Computed properties of VMoB4 (Pmmm)

This crystal was modelled from NbMoB4 (Pmmm; itself made from MoB2 by substitution) by replacing Nb by V.

Structure relaxed by PBEsol in the program GPAW. Relaxed separately: the machine-learned potential MACE-MPA-0.

Computing times, on virtual CPUs of a shared server
Method | k-points | One run
PBEsol (GPAW) | 11×11×7 | 2.1 min on 2 CPUs
MACE-MPA-0 | n/a | under 1 s on 1 CPU
One run is the wall time to compute the 6-atom cell from scratch, at fixed geometry with those k-points, plus any analysis of its bands, orbitals and charges, which differs between methods.

The density of states is a broadened average over interpolated bands, and can be 20% or more from the value at the Fermi level itself.

Orthorhombic, Pmmm (No. 47), with a = 3.023 Å, b = 3.101 Å, c = 5.245 Å
B 2t (1/2, 1/2, 0.162), 2r (0, 1/2, 0.329)
V 1a (0, 0, 0)
Mo 1d (1/2, 0, 1/2)

Property | PBEsol | MACE-MPA-0
Formation energy (eV/atom) | −0.556 | −0.523
Volume per atom (Å³) | 8.20 | 8.29
Bulk modulus (GPa) | n/a | 330
Density of states at E_F (states/eV per atom) | 0.43 | n/a

It has no band gap in PBEsol, and the states at the Fermi level are mainly V d and Mo d.

At 0 K, MACE-MPA-0 finds no imaginary vibration in a supercell of 48 atoms.